Computed properties of IrRuNi2Al6 (Aem2)

This crystal was built from RuNiAl3 (I4mm; itself made from Ru2Al3 by substitution) by making a 2 + 2 superlattice of Ru and Ir (110) planes.

How was it computed?
The geometry is from PBEsol (420 eV cutoff) under symmetry constraints. Values from the machine-learned potential MACE-MPA-0 follow a separate relaxation.

Computing times, on virtual CPUs of a shared Intel Xeon (Granite Rapids) server
Method | k-points | One run
PBEsol | 7×7×4 | 3.4 min on 2 CPUs
MACE-MPA-0 | n/a | under 1 s on 1 CPU
One run is the wall time to compute the 20-atom cell from scratch, at fixed geometry with those k-points, plus any analysis of its bands, orbitals and charges, which differs between methods.

The density of states is a broadened average over interpolated bands, and can be 20% or more from the value at the Fermi level itself. The properties listed below are for a state with no moment on Ni.

Where are the atoms?
The crystal is orthorhombic (Aem2). Its primitive cell in extended XYZ format, in Å:
20
Lattice="4.3242 0 0 -2.1621 6.9725 0 0 0 8.6496" pbc="T T T"
Al 2.162 6.918 8.626
Al 2.162 6.933 4.352
Al 0 6.918 2.186
Al 0 6.933 6.461
Al 0 2.758 8.632
Al 0 2.733 4.349
Al 2.162 2.758 2.18
Al 2.162 2.733 6.463
Al 2.162 4.329 8.642
Al 2.162 4.319 4.325
Al 0 4.329 2.17
Al 0 4.319 6.487
Ni 0 5.49 0.01
Ni 0 5.494 4.323
Ni 2.162 5.49 2.153
Ni 2.162 5.494 6.489
Ir 2.162 1.43 0.01
Ir 0 1.43 2.152
Ru 2.162 1.432 4.309
Ru 0 1.432 6.503

What does the calculation predict?
Formation energy (eV/atom): PBEsol gives −0.633, MACE-MPA-0 gives −0.640
Volume per atom (Å³): PBEsol gives 13.04, MACE-MPA-0 gives 13.14
Bulk modulus (GPa): MACE-MPA-0 gives 181
Density of states within 0.4 eV of E_F (states/eV per atom): PBEsol gives 0.26

It has no band gap in PBEsol.

What is known of its stability?
At 0 K, MACE-MPA-0 finds no imaginary vibration in a supercell of 40 atoms.